Relaxed structures: HfTiV2O8

Films of HfTiV2O8 were cut with (010) or (100) faces. Each has the bulk's composition, and bare surfaces. Indices refer to the conventional cell of the ordered crystal (Cmmm). The in-plane lattice was held at the bulk's, and all atoms relaxed.

HfTiV2O8 (Cmmm), spin-polarized, relaxed in PBEsol:
{"group": "Cmmm", "cell": {"a": 6.487, "b": 6.574, "c": 5.929}, "sites": [["Hf", "2b", 0, 0.5, 0], ["O", "4i", 0, 0.1815, 0], ["O", "4j", 0, 0.1967, 0.5], ["O", "8o", 0.2041, 0.5, 0.2643], ["Ti", "2c", 0, 0.5, 0.5], ["V", "4k", 0, 0, 0.2621]]}

The (010) surface of HfTiV2O8 (Cmmm), 9.9 Å film, spin-polarized, relaxed in r2SCAN:
36
Lattice="6.0869 0 0 0 6.4269 0 0 0 22.1595" pbc="T T F"
O 0 3.213 6.662
O 3.043 3.213 6.656
O 1.603 1.24 7.628
O 4.484 1.24 7.628
V 1.54 3.213 7.64
V 4.547 3.213 7.64
O 1.603 5.187 7.628
O 4.484 5.187 7.628
Hf 0 0 7.92
Ti 3.043 0 7.992
O 0 3.213 9.026
O 3.043 3.213 9.104
O 3.043 0 9.798
O 0 0 9.852
V 1.537 0 11.08
V 4.549 0 11.08
O 1.592 1.876 11.08
O 4.495 1.876 11.08
Hf 0 3.213 11.08
Ti 3.043 3.213 11.08
O 1.592 4.551 11.08
O 4.495 4.551 11.08
O 0 0 12.307
O 3.043 0 12.361
O 0 3.213 13.134
O 3.043 3.213 13.056
Hf 0 0 14.239
Ti 3.043 0 14.167
O 1.603 1.24 14.532
O 4.484 1.24 14.532
V 1.54 3.213 14.52
V 4.547 3.213 14.52
O 1.603 5.187 14.532
O 4.484 5.187 14.532
O 0 3.213 15.497
O 3.043 3.213 15.504

The (010) surface of HfTiV2O8 (Cmmm), 9.9 Å film, spin-polarized, relaxed in PBEsol:
36
Lattice="5.9289 0 0 0 6.4873 0 0 0 22.1595" pbc="T T F"
O 0 3.244 6.636
O 2.964 3.244 6.597
O 1.554 1.261 7.582
O 4.375 1.261 7.582
V 1.509 3.244 7.628
V 4.42 3.244 7.628
O 1.554 5.226 7.582
O 4.375 5.226 7.582
Hf 0 0 7.949
Ti 2.964 0 7.919
O 0 3.244 9.008
O 2.964 3.244 9.033
O 2.964 0 9.74
O 0 0 9.882
V 1.555 0 11.08
V 4.374 0 11.08
O 1.573 1.906 11.08
O 4.356 1.906 11.08
Hf 0 3.244 11.08
Ti 2.964 3.244 11.08
O 1.573 4.581 11.08
O 4.356 4.581 11.08
O 0 0 12.278
O 2.964 0 12.42
O 2.964 3.244 13.127
O 0 3.244 13.152
Hf 0 0 14.211
Ti 2.964 0 14.24
V 1.509 3.244 14.532
V 4.42 3.244 14.532
O 1.554 1.261 14.577
O 4.375 1.261 14.577
O 1.554 5.226 14.577
O 4.375 5.226 14.577
O 0 3.244 15.524
O 2.964 3.244 15.563

The (100) surface of HfTiV2O8 (Cmmm), 9.7 Å film, spin-polarized, relaxed in r2SCAN:
36
Lattice="6.5185 0 0 0 6.0869 0 0 0 22.1358" pbc="T T F"
O 0 1.607 6.579
O 0 4.48 6.579
Ti 0 3.043 7.622
O 2.087 3.043 7.649
O 4.431 3.043 7.649
Hf 0 0 7.746
O 2.105 0 7.671
O 4.414 0 7.671
V 3.259 1.553 7.965
V 3.259 4.534 7.965
O 0 1.576 9.223
O 0 4.511 9.223
O 3.259 1.583 9.735
O 3.259 4.504 9.735
O 1.24 0 11.068
Hf 3.259 0 11.068
O 5.279 0 11.068
V 0 1.544 11.068
O 1.357 3.043 11.068
Ti 3.259 3.043 11.068
O 5.162 3.043 11.068
V 0 4.543 11.068
O 3.259 1.583 12.401
O 3.259 4.504 12.401
O 0 1.576 12.913
O 0 4.511 12.913
V 3.259 1.553 14.17
V 3.259 4.534 14.17
Hf 0 0 14.389
O 2.105 0 14.464
O 4.414 0 14.464
Ti 0 3.043 14.514
O 2.087 3.043 14.487
O 4.431 3.043 14.487
O 0 1.607 15.557
O 0 4.48 15.557

The (100) surface of HfTiV2O8 (Cmmm), 9.7 Å film, spin-polarized, relaxed in PBEsol:
36
Lattice="6.5736 0 0 0 5.9289 0 0 0 22.1358" pbc="T T F"
O 0 1.558 6.544
O 0 4.371 6.544
Ti 0 2.964 7.613
O 2.1 2.964 7.62
O 4.474 2.964 7.62
O 2.117 0 7.662
O 4.457 0 7.662
Hf 0 0 7.753
V 3.287 1.518 7.94
V 3.287 4.411 7.94
O 0 1.555 9.219
O 0 4.374 9.219
O 3.287 1.554 9.726
O 3.287 4.375 9.726
O 1.233 0 11.068
Hf 3.287 0 11.068
O 5.341 0 11.068
V 0 1.554 11.068
O 1.334 2.964 11.068
Ti 3.287 2.964 11.068
O 5.239 2.964 11.068
V 0 4.375 11.068
O 3.287 1.554 12.41
O 3.287 4.375 12.41
O 0 1.555 12.917
O 0 4.374 12.917
V 3.287 1.518 14.196
V 3.287 4.411 14.196
Hf 0 0 14.383
O 2.117 0 14.474
O 4.457 0 14.474
Ti 0 2.964 14.522
O 2.1 2.964 14.515
O 4.474 2.964 14.515
O 0 1.558 15.592
O 0 4.371 15.592
